Crystal record: CaPbCl4 (R-3m)

CaPbCl4 was derived from CaF2 (Fm-3m) by replacing F by Cl, then making a 1 + 1 superlattice of Ca and Pb (111) planes.

Method
We optimised the atoms and lattice with plane-wave PBEsol in VASP, keeping the symmetry. We then ran the hybrid HSE06@PBE (GPAW) on the result. For comparison we relaxed it with the machine-learned potential SevenNet-l3i5.

Computing times, on virtual CPUs of a shared Intel Xeon (Granite Rapids) server
Method | k-points | One run
PBEsol (VASP) | 6×6×6 | not given
GLLB-SC (GPAW) | 6×6×6 | 15 min on 1 CPU
HSE06@PBE (GPAW) | 3×3×3 | 2.1 min on 2 CPUs
SevenNet-l3i5 | n/a | under 1 s on 1 CPU
One run is the wall time to compute the 6-atom cell from scratch, at fixed geometry with those k-points, plus any analysis of its bands, orbitals and charges, which differs between methods.

The HSE06@PBE k-mesh misses a band edge, which was reached by a step of 0.20 eV along the PBEsol bands. Spin-orbit coupling is left out of the properties listed below, though the crystal holds Pb.

Structure
The crystal is trigonal (R-3m). Its primitive cell in extended XYZ format, in Å:
6
Lattice="2.4034 -4.1629 0 -4.8069 0 0 2.4034 -1.3876 -7.7781" pbc="T T T"
Cl 0 -2.775 -6.725
Cl 2.403 -4.163 -2.994
Cl -2.403 -1.388 -4.784
Cl 0 -2.775 -1.053
Pb 0 0 0
Ca 0 -2.775 -3.889

Stability
At 0 K, PBEsol finds no imaginary vibration at the zone centre, though SevenNet-l3i5 finds a vibration that is very soft or unstable.

Properties
Property | Method and value
Band gap (eV) | PBEsol gives 3.97, HSE06@PBE gives 5.15
Formation energy (eV/atom) | PBEsol gives −1.799, SevenNet-l3i5 gives −1.781
Volume per atom (Å³) | PBEsol gives 25.94, SevenNet-l3i5 gives 27.60
Mean static permittivity | PBEsol gives 16.7
Bulk modulus (GPa) | PBEsol gives 43, SevenNet-l3i5 gives 39
Harmonic-mean electron mass (m_e) | PBEsol gives 0.716

In PBEsol the gap is direct in this ordered cell; the valence edge is mainly Cl p; the conduction edge is mainly Pb p. GLLB-SC in the program GPAW disagrees on the band gap, giving 6.79 eV.